Relaxed structures: La2O2S

In La2O2S, every La atom was replaced by Y, Ce, Nd or Lu. Each began in the structure of La2O2S, and the atoms and the lattice relaxed within its symmetry.

Y2O2S (P-3m1), relaxed in PBE (VASP):
{"group": "P-3m1", "cell": {"a": 3.804, "c": 6.619}, "sites": [["O", "2d", "1/3", "2/3", 0.8702], ["S", "1b", 0, 0, 0.5], ["Y", "2d", "1/3", "2/3", 0.2174]]}

Ce2O2S (P-3m1), spin-polarized, relaxed in PBE (VASP):
{"group": "P-3m1", "cell": {"a": 3.954, "c": 6.805}, "sites": [["Ce", "2d", "1/3", "2/3", 0.2202], ["O", "2d", "1/3", "2/3", 0.8708], ["S", "1b", 0, 0, 0.5]]}

Nd2O2S (P-3m1), spin-polarized, relaxed in PBE (VASP):
{"group": "P-3m1", "cell": {"a": 3.95, "c": 6.806}, "sites": [["Nd", "2d", "1/3", "2/3", 0.2191], ["O", "2d", "1/3", "2/3", 0.8725], ["S", "1b", 0, 0, 0.5]]}

Lu2O2S (P-3m1), relaxed in PBE (VASP):
{"group": "P-3m1", "cell": {"a": 3.733, "c": 6.529}, "sites": [["Lu", "2d", "1/3", "2/3", 0.2179], ["O", "2d", "1/3", "2/3", 0.87], ["S", "1b", 0, 0, 0.5]]}

Lu2O2S (P-3m1), relaxed in r2SCAN (VASP):
{"group": "P-3m1", "cell": {"a": 3.71, "c": 6.497}, "sites": [["Lu", "2d", "1/3", "2/3", 0.2179], ["O", "2d", "1/3", "2/3", 0.8706], ["S", "1b", 0, 0, 0.5]]}

Lu2O2S (P-3m1), held on the lattice of La2O2S, relaxed in PBE (VASP):
{"group": "P-3m1", "cell": {"a": 4.063, "c": 6.962}, "sites": [["Lu", "2d", "1/3", "2/3", 0.2041], ["O", "2d", "1/3", "2/3", 0.8792], ["S", "1b", 0, 0, 0.5]]}
